Relaxed structures: Pt4Ni

One point defect at a time was put into Pt4Ni: Ni vacancy; O interstitial. The perfect cell has 30 atoms. Its lattice was held, and the atoms relaxed.

Pt4Ni (I4/m), spin-polarized, relaxed in PBEsol:
{"group": "I4/m", "cell": {"a": 6.074, "c": 3.853}, "sites": [["Ni", "2a", 0, 0, 0], ["Pt", "8h", 0.1042, 0.2978, 0.5]]}

A neutral Ni vacancy in Pt4Ni (I4/m), 30-atom cell, spin-polarized, relaxed in PBEsol:
{"group": "C2/m", "cell": {"a": 8.589, "b": 11.558, "c": 8.589, "beta": 90.0}, "sites": [["Ni", "2d", 0, 0.5, 0.5], ["Ni", "4g", 0, 0.3327, 0], ["Ni", "4h", 0, 0.1669, 0.5], ["Pt", "4i", 0.0968, 0, 0.7039], ["Pt", "4i", 0.0981, 0.5, 0.1998], ["Pt", "4i", 0.1999, 0, 0.4017], ["Pt", "4i", 0.2038, 0.5, 0.9034], ["Pt", "8j", 0.0953, 0.1651, 0.1993], ["Pt", "8j", 0.0969, 0.3331, 0.7025], ["Pt", "8j", 0.2, 0.1659, 0.9046], ["Pt", "8j", 0.2018, 0.334, 0.4034]]}

A neutral Ni vacancy in Pt4Ni (I4/m), 30-atom cell, spin-polarized, relaxed in r2SCAN (doubtful):
{"group": "C2/m", "cell": {"a": 8.655, "b": 11.651, "c": 8.655, "beta": 90.0}, "sites": [["Ni", "2d", 0, 0.5, 0.5], ["Ni", "4g", 0, 0.3323, 0], ["Ni", "4h", 0, 0.1667, 0.5], ["Pt", "4i", 0.0961, 0, 0.7042], ["Pt", "4i", 0.0982, 0.5, 0.1988], ["Pt", "4i", 0.2022, 0, 0.4021], ["Pt", "4i", 0.2043, 0.5, 0.9029], ["Pt", "8j", 0.0958, 0.333, 0.704], ["Pt", "8j", 0.0961, 0.1652, 0.1993], ["Pt", "8j", 0.1994, 0.1657, 0.9043], ["Pt", "8j", 0.2036, 0.3339, 0.4038]]}

A neutral O interstitial in Pt4Ni (I4/m), 30-atom cell, spin-polarized, relaxed in PBEsol:
31
Lattice="-3.0368 -3.0368 -5.7791 -3.0368 -3.0368 5.7791 -6.0737 6.0737 0" pbc="T T T"
Ni -6.078 -0.017 -4.243
Pt -4.859 -2.422 -3.839
Pt -7.297 2.388 -3.839
O -6.078 -0.017 -2.472
Pt -5.434 -4.31 -1.934
Pt -6.753 -1.951 -1.86
Pt -4.152 -0.737 -1.854
Pt -8.004 0.704 -1.854
Pt -5.403 1.918 -1.86
Ni -9.115 3.02 -1.907
Pt -6.722 4.277 -1.934
Pt -7.276 -3.742 -0.027
Pt -4.857 -2.432 0.037
Pt -2.376 -1.257 0.022
Pt -8.473 -1.192 -0.027
Pt -9.78 1.224 0.022
Pt -3.684 1.159 -0.027
Pt -7.299 2.399 0.037
Pt -4.88 3.709 -0.027
Ni -6.078 6.057 0.016
Ni -6.078 -0.017 0.128
Pt -5.453 -4.289 1.923
Pt -4.269 -0.659 1.926
Pt -7.887 0.626 1.926
Ni -9.115 3.02 1.922
Pt -6.704 4.256 1.923
Pt -6.735 -1.842 1.951
Pt -5.421 1.809 1.951
Pt -4.829 -2.431 3.835
Pt -7.327 2.398 3.835
Ni -6.078 -0.017 3.868

A neutral O interstitial in Pt4Ni (I4/m), 30-atom cell, spin-polarized, relaxed in r2SCAN (doubtful):
31
Lattice="-3.0599 -3.0599 -5.8257 -3.0599 -3.0599 5.8257 -6.1198 6.1198 0" pbc="T T T"
Ni -6.124 -0.017 -4.248
Pt -4.906 -2.433 -3.87
Pt -7.343 2.4 -3.87
O -6.124 -0.017 -2.432
Pt -5.485 -4.347 -1.953
Pt -6.764 4.313 -1.953
Pt -6.827 -1.993 -1.88
Pt -4.171 -0.756 -1.872
Pt -8.077 0.723 -1.872
Pt -5.422 1.96 -1.88
Ni -9.184 3.043 -1.932
Pt -7.333 -3.793 -0.023
Pt -4.905 -2.454 0.028
Pt -2.392 -1.268 0.013
Pt -8.515 -1.19 -0.022
Pt -9.856 1.234 0.013
Pt -3.734 1.156 -0.022
Pt -7.343 2.421 0.028
Pt -4.915 3.759 -0.023
Ni -6.124 6.103 0.015
Ni -6.124 -0.017 0.15
Pt -5.491 -4.328 1.933
Pt -4.29 -0.693 1.934
Pt -7.959 0.659 1.934
Ni -9.184 3.043 1.925
Pt -6.757 4.294 1.933
Pt -6.793 -1.854 1.966
Pt -5.455 1.82 1.966
Pt -4.874 -2.459 3.861
Ni -6.124 -0.017 3.892
Pt -7.375 2.425 3.861
